Computed properties of Al5N3PBi (R3m)

This crystal was modelled from Ga5N3PAs (R3m; itself made from GaN by substitution) by replacing Ga by Al, then replacing As by Bi.

Method
VASP relaxed the cell in r2SCAN, with PBE PAW potentials (N, Al, P, Bi_d), a 520 eV cutoff, Gaussian smearing of 0.1 eV. A copy was also relaxed with PBEsol (VASP) and the machine-learned potential PET-OMAD-S.

Computing times, on virtual CPUs of a shared Intel Xeon server
Method | k-points | One run
r2SCAN (VASP) | 11×11×11 | 6.2 min on 4 CPUs
PBEsol (VASP) | 11×11×11 | 3.3 min on 2 CPUs
OFR2 (VASP) | 11×11×11 | 9.4 min on 2 CPUs
HSE06 (VASP) | 10×10×10 | 1.8 h on 16 CPUs
PET-OMAD-S | n/a | under 1 s on 1 CPU
One run is the wall time to compute the 10-atom cell from scratch, at fixed geometry with those k-points, plus any analysis of its bands, orbitals and charges, which differs between methods. HSE06 (VASP) takes its exact exchange from every second k-point along each axis.

An atom moved by 0.8 Å as the cell relaxed, so its bonds may not be those that it was built with. The cell's proportions changed by 24% as it relaxed. A machine-learned potential finds that this structure, once disturbed, distorts and gains at least 6 meV per atom. The formation energy's elemental references include orthorhombic P. The density of states is a broadened average over interpolated bands, and can be 20% or more from the value at the Fermi level itself.

Structure
The crystal is trigonal (R3m). Its primitive cell in extended XYZ format, in Å:
10
Lattice="1.5974 2.7668 0 -1.5974 2.7668 0 0 -1.8445 17.6064" pbc="T T T"
N 0 1.845 1.164
N 0 3.689 3.648
N 0 3.689 16.272
P 0 0 6.829
Al 0 0 0.544
Al 0 1.845 3.044
Al 0 3.689 5.531
Al 0 0 9.31
Al 0 1.845 15.642
Bi 0 1.845 12.843

Stability
At 0 K, PET-OMAD-S finds it unstable, with imaginary vibration at the zone centre (down to 29i cm⁻¹).

Properties
Method | Formation energy (eV/atom) | Volume per atom (Å³) | Density of states at E_F (states/eV per atom)
r2SCAN | −0.818 | 15.56 | 0.16
PBEsol | −0.740 | 15.23 | 0.17
PET-OMAD-S | −0.730 | 15.18 | n/a

It has no band gap in r2SCAN. It has none in HSE06 either.